Crystal record: Y3PdMg2 (P4/mmm)

Y3PdMg2 was derived from Y3PdZn2 (P4/mmm) by replacing Zn by Mg.

We optimised the atoms and lattice with plane-wave r2SCAN in VASP, keeping the symmetry. For comparison we relaxed it with PBEsol (GPAW) and the machine-learned potential PET-OMat-S.

Computing times, on virtual CPUs of a shared Intel Xeon server
Method | k-points | One run
r2SCAN (VASP) | 11×11×4 | not given
PBEsol (GPAW) | 11×11×4 | 1.7 min on 4 CPUs
MS-PBEl (VASP) | 11×11×4 | not given
PET-OMat-S | n/a | under 1 s on 1 CPU
One run is the wall time to compute the 6-atom cell from scratch, at fixed geometry with those k-points, plus any analysis of its bands, orbitals and charges, which differs between methods.

Optical values are for the mean permittivity over polarisations, from direct transitions, broadened by 0.1 eV or more, and lack excitons, local fields and phonons. They have a k-mesh of their own (18×18×6), which can leave them a few per cent off. Free electrons have Gaussian fillings of 0.2 eV here, and an assumed damping of 0.1 eV. In tests on known metals, the reflectance of orange or red light was typically 5 points off, but up to 30 in coloured ones such as copper and gold. In tests on known crystals, the index and extinction at 193 nm were typically 0.1 off, and at times 0.6. The density of states is a broadened average over interpolated bands, and can be 20% or more from the value at the Fermi level itself.

Property | r2SCAN | PBEsol | PET-OMat-S
Formation energy (eV/atom) | −0.383 | −0.353 | −0.358
Volume per atom (Å³) | 25.32 | 24.28 | 25.28
Reflectance at 589 nm (%) | 50.1 | 51.6 | n/a
Refractive index at 589 nm | 2.22 | 2.30 | n/a
Extinction coefficient at 193 nm | 2.04 | 2.09 | n/a
Bulk modulus (GPa) | n/a | n/a | 50
Density of states at E_F (states/eV per atom) | 0.83 | 0.83 | n/a

It has no band gap in r2SCAN.

At 0 K, PET-OMat-S finds no imaginary vibration in a supercell of 24 atoms.

The crystal is tetragonal (P4/mmm). Its primitive cell in extended XYZ format, in Å:
6
Lattice="0 3.644 0 0 0 3.644 11.4428 0 0" pbc="T T T"
Mg 1.996 1.822 1.822
Mg 9.447 1.822 1.822
Y 0 0 0
Y 4.071 0 0
Y 7.372 0 0
Pd 5.721 1.822 1.822